Crystal record: Y2IrZn (P4/mmm)

This crystal was derived from Y2NiZn (P4/mmm) by replacing Ni by Ir.

How was it computed?
Our DFT code relaxed the cell in r2SCAN, with our DFT code's soft PAW datasets, plane waves to 500 eV, Gaussian smearing of 0.1 eV. A copy was also relaxed with the hybrid HSE06 (our DFT code) and PBEsol (our DFT code).

Computing times, on virtual CPUs of a shared AMD EPYC server
Method | k-points | One run
r2SCAN (our DFT code) | 10×10×5 | 28 s on 1 CPU
PBEsol (our DFT code) | 10×10×5 | 21 s on 1 CPU
r2SCAN-L (VASP) | 10×10×5 | not given
r2SCAN+rVV10 (our DFT code) | 10×10×5 | 18 s on 1 CPU
HSE06 (our DFT code) | 8×8×4 | 43 s on 2 CPUs
One run is the wall time to compute the 4-atom cell from scratch, at fixed geometry with those k-points, plus any analysis of its bands, orbitals and charges, which differs between methods.

r2SCAN: This metal's shear constants change too much with the k-mesh or smearing to give. The Fermi velocity is from interpolated bands, which at times puts it 10 to 20% too low. HSE06 tends to make a metal's bands too wide and its moments too large, so a GGA is often nearer to measurement. The density of states is a broadened average over interpolated bands, and can be 20% or more from the value at the Fermi level itself.

Where are the atoms?
The crystal is tetragonal (P4/mmm). Its primitive cell in fractional coordinates:
a, b, c = 3.498, 3.498, 6.953 Å; α, β, γ = 90°, 90°, 90°
Ir 0.5 0.5 0
Zn 0.5 0.5 0.5
Y 0 0 0.2356
Y 0 0 0.7644

What is known of its stability?
At 0 K, PBEsol finds no imaginary vibration at the zone centre, though HSE06 finds it unstable against strain.

What does the calculation predict?
Formation energy (eV/atom): r2SCAN gives −0.669, HSE06 gives −0.679, PBEsol gives −0.582
Volume per atom (Å³): r2SCAN gives 21.26, HSE06 gives 21.63, PBEsol gives 20.63
Bulk modulus (GPa): r2SCAN gives 90, PBEsol gives 93
Density of states at E_F (states/eV per atom): r2SCAN gives 0.60, HSE06 gives 0.53, PBEsol gives 0.62
Highest phonon at Γ (cm⁻¹): PBEsol gives 200
Mean Fermi velocity (10⁵ m/s): r2SCAN gives 5.6, HSE06 gives 5.5, PBEsol gives 5.3

It has no band gap in r2SCAN, and the states at the Fermi level are mainly Y d and Ir d. It has none in HSE06 either. With 13×13×7 k-points in place of 10×10×5, r2SCAN gives a mean Fermi velocity of 5.1 × 10⁵ m/s.